Relaxed structures: SnMoS3Se

In SnMoS3Se, every Mo atom was replaced by W or Re. Each began in the structure of SnMoS3Se, and the atoms and the lattice relaxed within its symmetry.

SnWS3Se (P3m1), unstable to distortion according to a learned potential, relaxed in rVV10:
{"group": "P3m1", "cell": {"a": 3.574, "c": 11.978}, "sites": [["S", "1a", 0, 0, 0.0055], ["S", "1b", "1/3", "2/3", 0.2411], ["S", "1c", "2/3", "1/3", 0.7606], ["Se", "1a", 0, 0, 0.4882], ["Sn", "1b", "1/3", "2/3", 0.6313], ["W", "1c", "2/3", "1/3", 0.1233]]}
